Crystal record: YRu2RhB2 (Cmmm)

The starting structure is a calculated one, made by putting other elements into a structure from the Materials Project or the Crystallography Open Database and relaxing it with the learned potential PET-OMat.

Our DFT code relaxed the cell in r2SCAN, with our DFT code's soft PAW datasets, plane waves to 500 eV, Gaussian smearing of 0.1 eV. A copy was also relaxed with PBEsol (our DFT code).

Computing times, on virtual CPUs of a shared AMD EPYC server
Method | k-points | One run
r2SCAN (our DFT code) | 8×8×12 | 67 s on 1 CPU
PBEsol (our DFT code) | 8×8×12 | 43 s on 1 CPU
MVS (VASP) | 8×8×12 | not given
revTPSS (VASP) | 8×8×12 | not given
M06-SX (VASP) | 6×6×10 | not given
HSE06 (our DFT code) | 7×7×10 | 43 s on 4 CPUs
One run is the wall time to compute the 6-atom cell from scratch, at fixed geometry with those k-points, plus any analysis of its bands, orbitals and charges, which differs between methods. M06-SX (VASP) takes its exact exchange from every second k-point along each axis.

The plasma energy is the unscreened one, from the bands' slopes on the Fermi surface, which was sampled on a fine grid of its own, and not on the k-mesh. It is not the plasmon's energy, which is shifted by transitions between bands. Among metals that have been measured, Drude fits to optical data mostly come within 10% of such values for simple and noble metals. They are up to about 40% lower for transition metals and their compounds, and lower still for strongly correlated ones. The mean over directions is a root mean square. The resistivity is only the part that phonons cause in a perfect, ordered crystal, by the Boltzmann equation with harmonic phonons and no thermal expansion. In tests, half of 74 compounds measured 1.1 to 2 times r2SCAN's value, or 1.2 to 2.1 times PBEsol's, in part from their defects. A quarter measured more, carbides often several times as much, and a few about a third less than was computed. The mean over directions is the inverse of the mean conductivity, and is near a polycrystal's value.

data_YRu2RhB2
_symmetry_space_group_name_H-M 'Cmmm'
_symmetry_Int_Tables_number 65
_cell_length_a 5.541
_cell_length_b 9.39
_cell_length_c 3.011
_cell_angle_alpha 90
_cell_angle_beta 90
_cell_angle_gamma 90
loop_
_atom_site_label
_atom_site_fract_x
_atom_site_fract_y
_atom_site_fract_z
B1 0 0.3266 0
Y1 0 0 0
Ru1 0.25 0.25 0.5
Rh1 0 0.5 0.5

Formation energy (eV/atom): r2SCAN gives −0.623, PBEsol gives −0.585
Volume per atom (Å³): r2SCAN gives 13.06, PBEsol gives 12.84
Resistivity from phonons at 300 K (mean over directions), in μΩ cm: r2SCAN gives 32.9, PBEsol gives 35.3
Drude plasma energy (mean over directions), in eV: r2SCAN gives 4.41, PBEsol gives 4.30

It has no band gap in r2SCAN. It has none in M06-SX or HSE06 either.

At 0 K, r2SCAN finds no imaginary vibration in a supercell of 96 atoms.